Relaxed structures: HfNbPd

In HfNbPd, a fraction x of the Pd atoms was replaced by Ni. Every composition used one cell of 12 atoms with 4 of these sites, and the atoms and the lattice relaxed.

Hf4Nb4NiPd3 (I4mm), relaxed in PBEsol:
{"group": "I4mm", "cell": {"a": 4.757, "c": 18.366}, "sites": [["Hf", "2a", 0, 0, 0.3629], ["Hf", "2a", 0, 0, 0.8653], ["Hf", "4b", 0, 0.5, 0.1373], ["Nb", "2a", 0, 0, 0.0386], ["Nb", "2a", 0, 0, 0.5369], ["Nb", "4b", 0, 0.5, 0.4637], ["Ni", "2a", 0, 0, 0.205], ["Pd", "2a", 0, 0, 0.7084], ["Pd", "4b", 0, 0.5, 0.2904]]}

Hf2Nb2NiPd (P4mm), relaxed in r2SCAN:
{"group": "P4mm", "cell": {"a": 3.372, "c": 9.188}, "sites": [["Hf", "1a", 0, 0, 0.78], ["Hf", "1b", 0.5, 0.5, 0.2256], ["Nb", "1a", 0, 0, 0.4294], ["Nb", "1b", 0.5, 0.5, 0.5765], ["Ni", "1b", 0.5, 0.5, 0.9113], ["Pd", "1a", 0, 0, 0.0773]]}

Hf2Nb2NiPd (P4mm), relaxed in PBEsol:
{"group": "P4mm", "cell": {"a": 3.336, "c": 9.14}, "sites": [["Hf", "1a", 0, 0, 0.7786], ["Hf", "1b", 0.5, 0.5, 0.2268], ["Nb", "1a", 0, 0, 0.4276], ["Nb", "1b", 0.5, 0.5, 0.5779], ["Ni", "1b", 0.5, 0.5, 0.9135], ["Pd", "1a", 0, 0, 0.0756]]}

Hf4Nb4Ni3Pd (I4mm), relaxed in PBEsol:
{"group": "I4mm", "cell": {"a": 4.7, "c": 18.076}, "sites": [["Hf", "2a", 0, 0, 0.3617], ["Hf", "2a", 0, 0, 0.8568], ["Hf", "4b", 0, 0.5, 0.1395], ["Nb", "2a", 0, 0, 0.0364], ["Nb", "2a", 0, 0, 0.5382], ["Nb", "4b", 0, 0.5, 0.4614], ["Ni", "2a", 0, 0, 0.7096], ["Ni", "4b", 0, 0.5, 0.2909], ["Pd", "2a", 0, 0, 0.2136]]}

HfNbNi (P4/nmm), relaxed in r2SCAN:
{"group": "P4/nmm", "origin": 2, "cell": {"a": 3.338, "c": 8.989}, "sites": [["Hf", "2c", 0.25, 0.25, 0.7864], ["Nb", "2c", 0.25, 0.25, 0.4247], ["Ni", "2c", 0.25, 0.25, 0.0789]]}

HfNbNi (P4/nmm), relaxed in PBEsol:
{"group": "P4/nmm", "origin": 2, "cell": {"a": 3.296, "c": 8.978}, "sites": [["Hf", "2c", 0.25, 0.25, 0.7847], ["Nb", "2c", 0.25, 0.25, 0.4223], ["Ni", "2c", 0.25, 0.25, 0.0764]]}
